Relaxed structures: Zr4C3N

In Zr4C3N, one C atom in 12 was replaced by O or F. All runs used one cell of 32 atoms, in which the atoms and the lattice relaxed.

O substituting for C in Zr4C3N (Pm-3m), 1 in 12, relaxed in PBE (VASP):
{"group": "I4/mmm", "cell": {"a": 9.357, "c": 9.352}, "sites": [["C", "2b", 0, 0, 0.5], ["C", "4c", 0, 0.5, 0], ["C", "16n", 0, 0.2488, 0.2483], ["N", "8h", 0.2482, 0.2482, 0], ["O", "2a", 0, 0, 0], ["Zr", "4d", 0, 0.5, 0.25], ["Zr", "4e", 0, 0, 0.2546], ["Zr", "8f", 0.25, 0.25, 0.25], ["Zr", "8i", 0, 0.2573, 0], ["Zr", "8j", 0, 0.2494, 0.5]]}

F substituting for C in Zr4C3N (Pm-3m), 1 in 12, relaxed in PBE (VASP):
{"group": "I4/mmm", "cell": {"a": 9.383, "c": 9.383}, "sites": [["C", "2b", 0, 0, 0.5], ["C", "4c", 0, 0.5, 0], ["C", "16n", 0, 0.2479, 0.2473], ["F", "2a", 0, 0, 0], ["N", "8h", 0.2477, 0.2477, 0], ["Zr", "4d", 0, 0.5, 0.25], ["Zr", "4e", 0, 0, 0.2638], ["Zr", "8f", 0.25, 0.25, 0.25], ["Zr", "8i", 0, 0.2656, 0], ["Zr", "8j", 0, 0.25, 0.5]]}
